Relaxed structures: Cd2HgSeTe2

One point defect at a time was put into Cd2HgSeTe2: Se vacancy; Hg-on-Se antisite. The perfect cell has 24 atoms. Its lattice was held, and the atoms relaxed.

Cd2HgSeTe2 (P3m1), relaxed in r2SCAN (VASP):
{"group": "P3m1", "cell": {"a": 4.549, "c": 11.107}, "sites": [["Cd", "1b", "1/3", "2/3", 0.3472], ["Cd", "1c", "2/3", "1/3", 0.654], ["Hg", "1a", 0, 0, 0.9991], ["Se", "1c", "2/3", "1/3", 0.4142], ["Te", "1a", 0, 0, 0.7443], ["Te", "1b", "1/3", "2/3", 0.0913]]}

A neutral Se vacancy in Cd2HgSeTe2 (P3m1), 24-atom cell, relaxed in r2SCAN (VASP):
23
Lattice="9.0974 0 0 -4.5487 7.8786 0 0 0 11.107" pbc="T T T"
Hg 6.793 3.92 0.081
Te 2.312 6.585 0.925
Te 0.066 2.624 0.993
Te -2.242 6.622 0.993
Te 4.544 2.622 1.334
Cd -0.535 2.836 3.702
Cd -2.359 5.995 3.702
Cd 2.344 6.604 3.766
Cd 4.025 2.322 4.297
Se 6.704 1.271 4.67
Se 4.455 5.168 4.67
Se 0.004 5.253 4.692
Cd 2.637 1.52 6.593
Cd 6.946 1.243 7.353
Cd 4.551 5.391 7.353
Cd -0.005 5.248 7.451
Te 0.339 0.194 8.093
Te 4.561 0.061 8.266
Te 2.335 3.916 8.266
Te 6.78 3.913 8.343
Hg 0.017 0.008 10.919
Hg 4.608 0.167 11.08
Hg 2.45 3.905 11.08

A neutral Se vacancy in Cd2HgSeTe2 (P3m1), 24-atom cell, relaxed in PBEsol (VASP):
23
Lattice="9.0162 0 0 -4.5081 7.8083 0 0 0 11.0121" pbc="T T T"
Hg 6.726 3.882 0.082
Te 2.294 6.528 0.908
Te 0.064 2.602 0.976
Te -2.221 6.561 0.976
Te 4.503 2.598 1.33
Cd -0.528 2.813 3.67
Cd -2.335 5.942 3.67
Cd 2.317 6.541 3.727
Cd 4.004 2.31 4.263
Se 6.632 1.26 4.627
Se 4.409 5.111 4.627
Se 0.01 5.21 4.659
Cd 2.618 1.51 6.544
Cd 6.888 1.228 7.287
Cd 4.509 5.349 7.287
Cd -0.009 5.198 7.391
Te 0.351 0.201 8.023
Te 4.517 0.064 8.195
Te 2.315 3.877 8.195
Te 6.712 3.873 8.272
Hg 0.025 0.013 10.829
Hg 4.561 0.158 10.992
Hg 2.419 3.869 10.992

A neutral Hg-on-Se antisite in Cd2HgSeTe2 (P3m1), 24-atom cell, relaxed in r2SCAN (VASP):
{"group": "P3m1", "cell": {"a": 9.097, "c": 11.107}, "sites": [["Cd", "1a", 0, 0, 0.6833], ["Cd", "1b", "1/3", "2/3", 0.3395], ["Cd", "3d", 0.348, 0.174, 0.3501], ["Cd", "3d", 0.5006, 0.0012, 0.6487], ["Hg", "1a", 0, 0, 0.4151], ["Hg", "1c", "2/3", "1/3", 0.9912], ["Hg", "3d", 0.1645, 0.3289, 0.0032], ["Se", "3d", 0.0041, 0.502, 0.4109], ["Te", "1b", "1/3", "2/3", 0.0852], ["Te", "1c", "2/3", "1/3", 0.7361], ["Te", "3d", 0.1698, 0.3396, 0.7446], ["Te", "3d", 0.337, 0.1685, 0.0923]]}
